Relaxed structures: BaNiZnAs2

Films of BaNiZnAs2 with (100) faces were cut to different thicknesses. Each has the bulk's composition, and bare surfaces. The in-plane lattice was held at the bulk's, and all atoms relaxed.

BaNiZnAs2 (I-4m2), relaxed in PBEsol (VASP):
{"group": "I-4m2", "cell": {"a": 4.084, "c": 12.174}, "sites": [["As", "4e", 0, 0, 0.3602], ["Ba", "2a", 0, 0, 0], ["Ni", "2c", 0, 0.5, 0.25], ["Zn", "2d", 0, 0.5, 0.75]]}

The (100) surface of BaNiZnAs2 (I-4m2), 4.1 Å film, relaxed in PBEsol (VASP):
10
Lattice="4.0841 0 0 0 12.1745 0 0 0 15.0421" pbc="T T F"
As 2.042 10.236 5.087
Zn 0 9.034 5.569
As 2.042 2.379 7.063
Ni 2.042 9.056 7.103
Ba 0 11.905 7.213
Ba 2.042 5.818 7.829
Ni 0 2.969 7.939
As 0 8.466 7.979
Zn 2.042 2.946 9.473
As 0 4.149 9.955

The (100) surface of BaNiZnAs2 (I-4m2), 4.1 Å film, relaxed in r2SCAN (VASP):
10
Lattice="4.0908 0 0 0 12.6888 0 0 0 15.0421" pbc="T T F"
As 2.045 10.67 5.102
Zn 0 9.465 5.548
As 2.045 2.457 7.11
Ni 2.045 9.408 7.079
Ba 0 12.41 7.173
Ba 2.045 6.065 7.869
As 0 8.801 7.932
Ni 0 3.064 7.963
Zn 2.045 3.121 9.494
As 0 4.326 9.94

The (100) surface of BaNiZnAs2 (I-4m2), 6.1 Å film, relaxed in PBEsol (VASP):
15
Lattice="4.0841 0 0 0 12.1745 0 0 0 17.0841" pbc="T T F"
As 2.042 2.377 6.14
Ba 2.042 5.944 6.371
As 2.042 10.178 6.355
Ni 0 3.065 6.856
Zn 0 9.172 6.973
Ba 0 0.001 8.542
Zn 2.042 2.916 8.542
As 0 4.618 8.542
As 0 7.272 8.542
Ni 2.042 8.944 8.542
Zn 0 9.172 10.111
Ni 0 3.065 10.228
Ba 2.042 5.944 10.713
As 2.042 10.178 10.729
As 2.042 2.377 10.944

The (100) surface of BaNiZnAs2 (I-4m2), 8.2 Å film, relaxed in PBEsol (VASP):
20
Lattice="4.0841 0 0 0 12.1745 0 0 0 19.1262" pbc="T T F"
As 2.042 2.825 5.894
As 2.042 9.695 6.565
Ni 0 3.477 6.685
Ba 2.042 6.194 6.756
Ba 0 0.231 7.384
Zn 0 9.013 7.583
Zn 2.042 3.021 8.363
As 0 4.477 8.752
Ni 2.042 8.702 8.986
As 0 7.15 9.235
As 2.042 1.063 9.891
Ni 0 2.615 10.14
As 2.042 10.564 10.374
Zn 0 9.109 10.763
Zn 2.042 2.926 11.544
Ba 2.042 6.318 11.742
Ba 0 0.106 12.37
Ni 2.042 9.564 12.441
As 0 3.608 12.561
As 0 8.912 13.232

The (100) surface of BaNiZnAs2 (I-4m2), 8.2 Å film, relaxed in r2SCAN (VASP):
20
Lattice="4.0908 0 0 0 12.6888 0 0 0 19.1262" pbc="T T F"
As 2.045 3.016 5.781
Ni 0 3.575 6.573
As 2.045 10.118 6.649
Ba 2.045 6.471 6.842
Ba 0 0.244 7.315
Zn 0 9.444 7.681
Zn 2.045 3.107 8.278
As 0 4.546 8.642
Ni 2.045 9.059 9.067
As 0 7.519 9.297
As 2.045 1.175 9.829
Ni 0 2.715 10.059
As 2.045 10.89 10.485
Zn 0 9.452 10.848
Zn 2.045 3.1 11.445
Ba 2.045 6.589 11.812
Ba 0 0.127 12.285
As 0 3.773 12.478
Ni 2.045 9.919 12.553
As 0 9.361 13.345
